Crystal record: Co7Zn5BC2 (Pmma)

The starting structure is that of Rh7Zn5B3 (Pmma), with Rh replaced by Co, and the B on one of its sites replaced by C.

VASP relaxed the atoms and the lattice in PBE, with PBE PAW potentials (B, C, Co, Zn), a 520 eV cutoff, Gaussian smearing of 0.1 eV and 3×10×3 k-points along the computed cell's own vectors. The spins are collinear and spin–orbit coupling is left out, so no moment has an orbital part. An atom's moment is the part within a sphere round it, so the atoms' moments needn't add up to the cell's.

Computing times, on virtual CPUs of a shared server
Method | k-points | Work | Runs | Total CPU time
PBE (VASP) | 3×10×3 | 1 cell of 30 atoms, relaxed | 5 | 9.9 h
A total includes any relaxation, mostly from another method's geometry, and further runs for band edges, spin states, other properties or references, whose cells and meshes can differ.

The PBE formation energy is against the pure elements, each relaxed by the same method, and has no fitted corrections. In a test on known compounds, such values lay typically 0.05 eV per atom from measured enthalpies, and over 0.18 in one case of ten. It doesn't show whether the crystal is stable against other compounds.

The crystal is orthorhombic (Pmma). Its 30-atom cell in JSON:
{"lattice_angstrom": [[10.4003, 0.0, 0.0], [0.0, 2.6471, 0.0], [0.0, 0.0, 11.3573]], "species": ["B", "B", "C", "C", "C", "C", "Co", "Co", "Co", "Co", "Co", "Co", "Co", "Co", "Co", "Co", "Co", "Co", "Co", "Co", "Zn", "Zn", "Zn", "Zn", "Zn", "Zn", "Zn", "Zn", "Zn", "Zn"], "fractional": [[0.75, 0.5, 0.0413], [0.25, 0.5, 0.9587], [0.8854, 0.5, 0.5873], [0.1146, 0.5, 0.4127], [0.3854, 0.5, 0.4127], [0.6146, 0.5, 0.5873], [0.0, 0.0, 0.5], [0.5, 0.0, 0.5], [0.75, 0.0, 0.1771], [0.25, 0.0, 0.8229], [0.75, 0.0, 0.5351], [0.25, 0.0, 0.4649], [0.8727, 0.0, 0.9686], [0.1273, 0.0, 0.0314], [0.3727, 0.0, 0.0314], [0.6273, 0.0, 0.9686], [0.9147, 0.0, 0.7028], [0.0853, 0.0, 0.2972], [0.4147, 0.0, 0.2972], [0.5853, 0.0, 0.7028], [0.75, 0.5, 0.8173], [0.25, 0.5, 0.1827], [0.4609, 0.5, 0.8629], [0.5391, 0.5, 0.1371], [0.9609, 0.5, 0.1371], [0.0391, 0.5, 0.8629], [0.3689, 0.5, 0.6559], [0.6311, 0.5, 0.3441], [0.8689, 0.5, 0.3441], [0.1311, 0.5, 0.6559]]}

Spin moments in μB, in the same order of atoms:
PBE: 0.00 0.00 0.00 0.00 0.00 0.00 0.33 0.33 0.00 0.00 0.25 0.25 −0.01 −0.01 −0.01 −0.01 −0.05 −0.05 −0.05 −0.05 0.00 0.00 0.00 0.00 0.00 0.00 0.00 0.00 0.00 0.00

Property | Method and value
Net spin moment of the 30-atom cell | PBE gives 0.92 μB
Formation energy | PBE gives −0.005 eV/atom
Volume | PBE gives 10.42 Å³ per atom

In PBE the state given has parallel spins, and no gap or one of under 0.1 eV. Its spins started with sizes of 2.5 μB on Co. The crystal was first relaxed from a start with parallel spins, and two other patterns of signs were then tried at that geometry. Both ended with much the same moments as the first. An order that wasn't tried may lie lower. The relaxation kept the symmetry of the atoms and their starting spins. Any distortions of under 0.02 Å were then averaged out.